Computed properties of Cr8MgGa (P-1)

This crystal was derived from Cr4Al (I4/m) by replacing Al by In, then replacing In by Mg, then replacing 50% of the Mg by Ga in an ordered pattern.

Our DFT code relaxed the cell in r2SCAN, with our DFT code's soft PAW datasets, plane waves to 500 eV, Gaussian smearing of 0.1 eV. A copy was also relaxed with the hybrid HSE06 (our DFT code) and PBEsol (our DFT code).

Computing times, on virtual CPUs of a shared AMD EPYC server
Method | k-points | One run
r2SCAN (our DFT code) | 7×7×6 | 1.8 min on 1 CPU
r2SCAN (VASP) | 7×7×6 | not given
PBEsol (our DFT code) | 7×7×6 | 72 s on 1 CPU
MGGAC (VASP) | 7×7×6 | not given
SCAN (VASP) | 7×7×6 | not given
HSE06 (our DFT code) | 7×7×6 | 60 s on 8 CPUs
One run is the wall time to compute the 10-atom cell from scratch, at fixed geometry with those k-points, plus any analysis of its bands, orbitals and charges, which differs between methods.

The properties listed below are for a state with no moment on Cr. HSE06 tends to make a metal's bands too wide and its moments too large, so a GGA is often nearer to measurement. The density of states is a broadened average over interpolated bands, and can be 20% or more from the value at the Fermi level itself.

The crystal is triclinic (P-1). Its primitive cell in POSCAR format:
Cr8MgGa
1.0
3.2482 -3.2491 -1.43
3.2456 3.2483 -1.4341
0.0011 -0.0035 5.7306
Ga Mg Cr
1 1 8
Direct
0 0 0
0 0 0.5
0.2049 0.5739 0.696
0.2013 0.5673 0.1905
0.7951 0.4261 0.304
0.7987 0.4327 0.8095
0.5677 0.7976 0.0895
0.5741 0.7966 0.5951
0.4323 0.2024 0.9105
0.4259 0.2034 0.4049

Property | r2SCAN | HSE06 | PBEsol
Formation energy (eV/atom) | 0.373 | 1.005 | 0.159
Volume per atom (Å³) | 12.09 | 11.93 | 11.91
Bulk modulus (GPa) | n/a | 218 | 216
Density of states within 0.4 eV of E_F (states/eV per atom) | 0.73 | 0.47 | 0.80
Shear modulus (GPa) | n/a | 101 | 95
Debye temperature from elasticity (K) | n/a | 548 | 532

It has no band gap in r2SCAN, and the states at the Fermi level are mainly Cr d. It has none in HSE06 either. The machine-learned potential MACE-MPA-0 disagrees on the bulk modulus, giving 148 GPa.

At 0 K, r2SCAN finds no imaginary vibration at the zone centre. In r2SCAN it is unstable against its elements.